Relaxed structures: SrIr2

In SrIr2, one Ir atom in 16 was replaced by Ni, Cu or Au. All runs used one cell of 24 atoms, in which the atoms and the lattice relaxed.

SrIr2 (Fd-3m), relaxed in PBE (VASP):
{"group": "Fd-3m", "origin": 2, "cell": {"a": 7.751}, "sites": [["Ir", "16c", 0, 0, 0], ["Sr", "8b", 0.125, 0.125, 0.625]]}

Ni substituting for Ir in SrIr2 (Fd-3m), 1 in 16, relaxed in PBE (VASP):
{"group": "R-3m", "cell": {"a": 10.935, "c": 13.414}, "sites": [["Ir", "9e", 0, 0.5, 0], ["Ir", "18g", 0, 0.2462, 0.5], ["Ir", "18h", 0.0816, 0.1631, 0.1681], ["Ni", "3a", 0, 0, 0], ["Sr", "6c", 0, 0, 0.3742], ["Sr", "18h", 0.0021, 0.5011, 0.6246]]}

Ni substituting for Ir in SrIr2 (Fd-3m), 1 in 16, relaxed in r2SCAN (VASP):
{"group": "R-3m", "cell": {"a": 10.876, "c": 13.333}, "sites": [["Ir", "9e", 0, 0.5, 0], ["Ir", "18g", 0, 0.2455, 0.5], ["Ir", "18h", 0.0815, 0.1631, 0.1675], ["Ni", "3a", 0, 0, 0], ["Sr", "6c", 0, 0, 0.3735], ["Sr", "18h", 0.0021, 0.501, 0.6244]]}

Cu substituting for Ir in SrIr2 (Fd-3m), 1 in 16, relaxed in PBE (VASP):
{"group": "R-3m", "cell": {"a": 10.939, "c": 13.466}, "sites": [["Cu", "3a", 0, 0, 0], ["Ir", "9e", 0, 0.5, 0], ["Ir", "18g", 0, 0.2462, 0.5], ["Ir", "18h", 0.0814, 0.1627, 0.1713], ["Sr", "6c", 0, 0, 0.3759], ["Sr", "18h", 0.002, 0.501, 0.6246]]}

Cu substituting for Ir in SrIr2 (Fd-3m), 1 in 16, relaxed in r2SCAN (VASP):
{"group": "R-3m", "cell": {"a": 10.877, "c": 13.391}, "sites": [["Cu", "3a", 0, 0, 0], ["Ir", "9e", 0, 0.5, 0], ["Ir", "18g", 0, 0.2461, 0.5], ["Ir", "18h", 0.0813, 0.1627, 0.1708], ["Sr", "6c", 0, 0, 0.3756], ["Sr", "18h", 0.002, 0.501, 0.6246]]}

Au substituting for Ir in SrIr2 (Fd-3m), 1 in 16, relaxed in PBE (VASP):
{"group": "R-3m", "cell": {"a": 10.951, "c": 13.595}, "sites": [["Au", "3a", 0, 0, 0], ["Ir", "9e", 0, 0.5, 0], ["Ir", "18g", 0, 0.2464, 0.5], ["Ir", "18h", 0.0822, 0.1643, 0.1749], ["Sr", "6c", 0, 0, 0.3773], ["Sr", "18h", 0.0009, 0.5004, 0.6248]]}

Au substituting for Ir in SrIr2 (Fd-3m), 1 in 16, relaxed in r2SCAN (VASP):
{"group": "R-3m", "cell": {"a": 10.886, "c": 13.527}, "sites": [["Au", "3a", 0, 0, 0], ["Ir", "9e", 0, 0.5, 0], ["Ir", "18g", 0, 0.2464, 0.5], ["Ir", "18h", 0.0822, 0.1644, 0.1746], ["Sr", "6c", 0, 0, 0.3771], ["Sr", "18h", 0.0009, 0.5005, 0.6247]]}
